Relaxed structures: Ga8Se5S3

One point defect at a time was put into Ga8Se5S3: Se-on-S antisite (site 1 of 3); Cu interstitial. The perfect cell has 48 atoms. Its lattice was held, and the atoms relaxed.

Ga8Se5S3 (P3m1), relaxed in r2SCAN+D4:
{"group": "P3m1", "cell": {"a": 3.692, "c": 31.896}, "sites": [["Ga", "1b", "1/3", "2/3", 0.338], ["Ga", "1b", "1/3", "2/3", 0.4145], ["Ga", "1b", "1/3", "2/3", 0.8344], ["Ga", "1b", "1/3", "2/3", 0.9105], ["Ga", "1c", "2/3", "1/3", 0.0901], ["Ga", "1c", "2/3", "1/3", 0.1663], ["Ga", "1c", "2/3", "1/3", 0.5862], ["Ga", "1c", "2/3", "1/3", 0.6625], ["S", "1b", "1/3", "2/3", 0.6944], ["S", "1c", "2/3", "1/3", 0.3062], ["S", "1c", "2/3", "1/3", 0.4463], ["Se", "1b", "1/3", "2/3", 0.053], ["Se", "1b", "1/3", "2/3", 0.2034], ["Se", "1b", "1/3", "2/3", 0.5491], ["Se", "1c", "2/3", "1/3", 0.7973], ["Se", "1c", "2/3", "1/3", 0.9477]]}

A neutral Se-on-S antisite (site 1 of 3) in Ga8Se5S3 (P3m1), 48-atom cell, relaxed in r2SCAN+D3(BJ):
{"group": "P31m", "cell": {"a": 6.391, "c": 31.807}, "sites": [["Ga", "1a", 0, 0, 0.0891], ["Ga", "1a", 0, 0, 0.1654], ["Ga", "1a", 0, 0, 0.5867], ["Ga", "1a", 0, 0, 0.6631], ["Ga", "2b", "1/3", "2/3", 0.089], ["Ga", "2b", "1/3", "2/3", 0.1652], ["Ga", "2b", "1/3", "2/3", 0.5866], ["Ga", "2b", "1/3", "2/3", 0.6631], ["Ga", "3c", 0, 0.3333, 0.9102], ["Ga", "3c", 0, 0.3333, 0.834], ["Ga", "3c", 0, 0.3351, 0.4159], ["Ga", "3c", 0, 0.3404, 0.3393], ["S", "1a", 0, 0, 0.4471], ["S", "2b", "1/3", "2/3", 0.3069], ["S", "2b", "1/3", "2/3", 0.4481], ["S", "3c", 0, 0.3334, 0.6951], ["Se", "1a", 0, 0, 0.3031], ["Se", "1a", 0, 0, 0.7968], ["Se", "1a", 0, 0, 0.9475], ["Se", "2b", "1/3", "2/3", 0.7968], ["Se", "2b", "1/3", "2/3", 0.9475], ["Se", "3c", 0, 0.3332, 0.0518], ["Se", "3c", 0, 0.3332, 0.5495], ["Se", "3c", 0, 0.3338, 0.2025]]}

A neutral Se-on-S antisite (site 1 of 3) in Ga8Se5S3 (P3m1), 48-atom cell, relaxed in rVV10:
{"group": "P31m", "cell": {"a": 6.54, "c": 31.76}, "sites": [["Ga", "1a", 0, 0, 0.3362], ["Ga", "1a", 0, 0, 0.4142], ["Ga", "1a", 0, 0, 0.8337], ["Ga", "1a", 0, 0, 0.9115], ["Ga", "2b", "1/3", "2/3", 0.3362], ["Ga", "2b", "1/3", "2/3", 0.4142], ["Ga", "2b", "1/3", "2/3", 0.8339], ["Ga", "2b", "1/3", "2/3", 0.9117], ["Ga", "3c", 0, 0.6595, 0.6616], ["Ga", "3c", 0, 0.6649, 0.5835], ["Ga", "3c", 0, 0.6667, 0.1667], ["Ga", "3c", 0, 0.6667, 0.0888], ["S", "1a", 0, 0, 0.5518], ["S", "2b", "1/3", "2/3", 0.5507], ["S", "2b", "1/3", "2/3", 0.6944], ["S", "3c", 0, 0.6666, 0.3037], ["Se", "1a", 0, 0, 0.0507], ["Se", "1a", 0, 0, 0.2046], ["Se", "1a", 0, 0, 0.6987], ["Se", "2b", "1/3", "2/3", 0.0507], ["Se", "2b", "1/3", "2/3", 0.2046], ["Se", "3c", 0, 0.666, 0.7957], ["Se", "3c", 0, 0.6668, 0.4521], ["Se", "3c", 0, 0.6669, 0.9497]]}

A neutral Se-on-S antisite (site 1 of 3) in Ga8Se5S3 (P3m1), 48-atom cell, relaxed in r2SCAN+D4:
{"group": "P31m", "cell": {"a": 6.394, "c": 31.896}, "sites": [["Ga", "1a", 0, 0, 0.337], ["Ga", "1a", 0, 0, 0.4133], ["Ga", "1a", 0, 0, 0.8347], ["Ga", "1a", 0, 0, 0.9108], ["Ga", "2b", "1/3", "2/3", 0.337], ["Ga", "2b", "1/3", "2/3", 0.4133], ["Ga", "2b", "1/3", "2/3", 0.8348], ["Ga", "2b", "1/3", "2/3", 0.9109], ["Ga", "3c", 0, 0.6597, 0.6606], ["Ga", "3c", 0, 0.6649, 0.5842], ["Ga", "3c", 0, 0.6667, 0.166], ["Ga", "3c", 0, 0.6667, 0.0899], ["S", "1a", 0, 0, 0.5531], ["S", "2b", "1/3", "2/3", 0.5521], ["S", "2b", "1/3", "2/3", 0.6929], ["S", "3c", 0, 0.6666, 0.3052], ["Se", "1a", 0, 0, 0.0527], ["Se", "1a", 0, 0, 0.203], ["Se", "1a", 0, 0, 0.6968], ["Se", "2b", "1/3", "2/3", 0.0527], ["Se", "2b", "1/3", "2/3", 0.203], ["Se", "3c", 0, 0.6662, 0.7977], ["Se", "3c", 0, 0.6668, 0.4503], ["Se", "3c", 0, 0.6668, 0.948]]}

A neutral Cu interstitial in Ga8Se5S3 (P3m1), 48-atom cell, relaxed in r2SCAN+D3(BJ):
{"group": "P31m", "cell": {"a": 6.391, "c": 31.807}, "sites": [["Cu", "1a", 0, 0, 0.0144], ["Ga", "1a", 0, 0, 0.0964], ["Ga", "1a", 0, 0, 0.1722], ["Ga", "1a", 0, 0, 0.5872], ["Ga", "1a", 0, 0, 0.6636], ["Ga", "2b", "1/3", "2/3", 0.0931], ["Ga", "2b", "1/3", "2/3", 0.1695], ["Ga", "2b", "1/3", "2/3", 0.5872], ["Ga", "2b", "1/3", "2/3", 0.6637], ["Ga", "3c", 0, 0.3332, 0.4166], ["Ga", "3c", 0, 0.3332, 0.3399], ["Ga", "3c", 0, 0.3404, 0.8339], ["Ga", "3c", 0, 0.3527, 0.9102], ["S", "1a", 0, 0, 0.3079], ["S", "1a", 0, 0, 0.4485], ["S", "2b", "1/3", "2/3", 0.308], ["S", "2b", "1/3", "2/3", 0.4485], ["S", "3c", 0, 0.3331, 0.6958], ["Se", "1a", 0, 0, 0.7994], ["Se", "1a", 0, 0, 0.9421], ["Se", "2b", "1/3", "2/3", 0.7957], ["Se", "2b", "1/3", "2/3", 0.9507], ["Se", "3c", 0, 0.3334, 0.5501], ["Se", "3c", 0, 0.3338, 0.0543], ["Se", "3c", 0, 0.3364, 0.2074]]}

A neutral Cu interstitial in Ga8Se5S3 (P3m1), 48-atom cell, relaxed in rVV10:
{"group": "P31m", "cell": {"a": 6.54, "c": 31.76}, "sites": [["Cu", "1a", 0, 0, 0.9866], ["Ga", "1a", 0, 0, 0.3363], ["Ga", "1a", 0, 0, 0.4142], ["Ga", "1a", 0, 0, 0.8249], ["Ga", "1a", 0, 0, 0.9027], ["Ga", "2b", "1/3", "2/3", 0.3362], ["Ga", "2b", "1/3", "2/3", 0.4142], ["Ga", "2b", "1/3", "2/3", 0.8279], ["Ga", "2b", "1/3", "2/3", 0.9063], ["Ga", "3c", 0, 0.6439, 0.0909], ["Ga", "3c", 0, 0.6581, 0.1688], ["Ga", "3c", 0, 0.6666, 0.6597], ["Ga", "3c", 0, 0.6667, 0.5816], ["S", "1a", 0, 0, 0.5493], ["S", "1a", 0, 0, 0.6922], ["S", "2b", "1/3", "2/3", 0.5494], ["S", "2b", "1/3", "2/3", 0.6922], ["S", "3c", 0, 0.667, 0.3037], ["Se", "1a", 0, 0, 0.0599], ["Se", "1a", 0, 0, 0.2034], ["Se", "2b", "1/3", "2/3", 0.0489], ["Se", "2b", "1/3", "2/3", 0.2079], ["Se", "3c", 0, 0.6637, 0.7894], ["Se", "3c", 0, 0.6664, 0.9456], ["Se", "3c", 0, 0.6666, 0.452]]}

A neutral Cu interstitial in Ga8Se5S3 (P3m1), 48-atom cell, relaxed in r2SCAN+D4:
{"group": "P31m", "cell": {"a": 6.394, "c": 31.896}, "sites": [["Cu", "1a", 0, 0, 0.9857], ["Ga", "1a", 0, 0, 0.3365], ["Ga", "1a", 0, 0, 0.4127], ["Ga", "1a", 0, 0, 0.8279], ["Ga", "1a", 0, 0, 0.9036], ["Ga", "2b", "1/3", "2/3", 0.3364], ["Ga", "2b", "1/3", "2/3", 0.4127], ["Ga", "2b", "1/3", "2/3", 0.8306], ["Ga", "2b", "1/3", "2/3", 0.9069], ["Ga", "3c", 0, 0.6478, 0.0898], ["Ga", "3c", 0, 0.6599, 0.166], ["Ga", "3c", 0, 0.6668, 0.66], ["Ga", "3c", 0, 0.6668, 0.5835], ["S", "1a", 0, 0, 0.5517], ["S", "1a", 0, 0, 0.692], ["S", "2b", "1/3", "2/3", 0.5518], ["S", "2b", "1/3", "2/3", 0.6918], ["S", "3c", 0, 0.6669, 0.3044], ["Se", "1a", 0, 0, 0.0578], ["Se", "1a", 0, 0, 0.2005], ["Se", "2b", "1/3", "2/3", 0.0495], ["Se", "2b", "1/3", "2/3", 0.204], ["Se", "3c", 0, 0.6637, 0.7929], ["Se", "3c", 0, 0.6666, 0.4497], ["Se", "3c", 0, 0.6667, 0.9455]]}
